Computed properties of Ta8AgAu3 (P1)

Ta8AgAu3 was derived from V2Au (C2/m) by replacing V by Ta, then replacing 25% of the Au by Ag in an ordered pattern.

We optimised the atoms and lattice with plane-wave r2SCAN in our DFT code. We then ran the hybrid HSE06 (our DFT code) on the result. For comparison we relaxed it with the machine-learned potential PET-OMat-S.

Computing times, on virtual CPUs of a shared AMD EPYC server
Method | k-points | One run
r2SCAN (our DFT code) | 6×5×5 | 4.4 min on 1 CPU
r2SCAN (VASP) | 6×5×5 | not given
rMS-RPBEl (VASP) | 6×5×5 | not given
HSE06 (our DFT code) | 6×5×5 | 2.7 min on 8 CPUs
HSE12s (our DFT code) | 6×5×5 | 2.9 min on 8 CPUs
PET-OMat-S | n/a | under 1 s on 1 CPU
One run is the wall time to compute the 12-atom cell from scratch, at fixed geometry with those k-points, plus any analysis of its bands, orbitals and charges, which differs between methods.

HSE06 tends to make a metal's bands too wide and its moments too large, so a GGA is often nearer to measurement. The density of states is a broadened average over interpolated bands, and can be 20% or more from the value at the Fermi level itself. The k-mesh alone can make changes of about 3% in the density of states, so its trend here is hardly resolved.

Property | Method and value
Formation energy (eV/atom) | r2SCAN gives 0.041, PET-OMat-S gives 0.030
Volume per atom (Å³) | r2SCAN gives 17.78, PET-OMat-S gives 18.05
Bulk modulus (GPa) | PET-OMat-S gives 166
Density of states within 0.4 eV of E_F (states/eV per atom) | r2SCAN gives 0.76, HSE06 gives 0.61

It has no band gap in r2SCAN, and the states at the Fermi level are mainly Ta d. It has none in HSE06 or HSE12s either.

At 0 K, PET-OMat-S finds no imaginary vibration in a supercell of 48 atoms. In r2SCAN it is unstable against its elements.

The crystal is triclinic (P1). Its primitive cell in extended XYZ format, in Å:
12
Lattice="1.7102 1.4614 -5.0373 6.8436 -0.0007 0.0007 -3.4212 -6.2051 0.0578" pbc="T T T"
Ta 3.419 -4.705 -0.013
Ta 0.003 -4.703 -0.001
Ta 1.713 -0.037 -4.965
Ta 5.13 -0.045 -4.957
Ta 5.13 -0.049 -1.604
Ta 1.714 -0.051 -1.615
Ta -0.002 -4.699 -3.374
Ta 3.424 -4.69 -3.37
Ag 5.143 -3.113 -1.688
Au 1.701 -3.136 -1.671
Au -0.007 -1.615 -3.324
Au 3.428 -1.623 -3.29